Relaxed structures: Li2AgAsSeS3

In Li2AgAsSeS3, every Li atom was replaced by Na, K or Cu. Each began in the structure of Li2AgAsSeS3, and the atoms and the lattice relaxed within its symmetry.

Li2AgAsSeS3 (Cm), relaxed in PBEsol (GPAW):
{"group": "Cm", "cell": {"a": 8.006, "b": 7.908, "c": 6.665, "beta": 126.43}, "sites": [["Ag", "2a", 0.4901, 0.5, 0.9853], ["As", "2a", 0.4933, 0, 0.9978], ["Li", "4b", 0.011, 0.2672, 0.5119], ["S", "2a", 0.381, 0, 0.2283], ["S", "4b", 0.378, 0.2231, 0.7507], ["Se", "2a", 0.3575, 0.5, 0.2633]]}

Li2AgAsSeS3 (Cm), relaxed in r2SCAN (GPAW):
{"group": "Cm", "cell": {"a": 8.147, "b": 8.078, "c": 6.65, "beta": 127.31}, "sites": [["Ag", "2a", 0.4952, 0.5, 0.9874], ["As", "2a", 0.4933, 0, 0.9965], ["Li", "4b", 0.0084, 0.2644, 0.5113], ["S", "2a", 0.3908, 0, 0.2334], ["S", "4b", 0.3755, 0.218, 0.7497], ["Se", "2a", 0.353, 0.5, 0.2606]]}

Na2AgAsSeS3 (Cm), relaxed in r2SCAN (GPAW):
{"group": "Cm", "cell": {"a": 7.858, "b": 7.938, "c": 6.559, "beta": 111.16}, "sites": [["Ag", "2a", 0.4723, 0.5, 0.0105], ["As", "2a", 0.4676, 0, 0.9965], ["Na", "4b", 0.0716, 0.2608, 0.4664], ["S", "2a", 0.3183, 0, 0.2193], ["S", "4b", 0.4146, 0.2221, 0.7894], ["Se", "2a", 0.2694, 0.5, 0.2619]]}

K2AgAsSeS3 (Cm), unstable to distortion according to a learned potential, relaxed in r2SCAN (GPAW):
{"group": "Cm", "cell": {"a": 8.041, "b": 8.118, "c": 6.994, "beta": 106.97}, "sites": [["Ag", "2a", 0.0216, 0, 0.998], ["As", "2a", 0.0344, 0.5, 0.9947], ["K", "4b", 0.4203, 0.2602, 0.5383], ["S", "2a", 0.1952, 0.5, 0.7892], ["S", "4b", 0.0801, 0.2827, 0.1833], ["Se", "2a", 0.248, 0, 0.7749]]}

Cu2AgAsSeS3 (Cm), relaxed in r2SCAN (VASP):
{"group": "Cm", "cell": {"a": 7.907, "b": 7.918, "c": 6.463, "beta": 126.97}, "sites": [["Ag", "2a", 0.0043, 0, 0.0167], ["As", "2a", 0.0082, 0.5, 0.0039], ["Cu", "4b", 0.4902, 0.235, 0.4876], ["S", "2a", 0.1035, 0.5, 0.7406], ["S", "4b", 0.1354, 0.2753, 0.2698], ["Se", "2a", 0.1327, 0, 0.724]]}
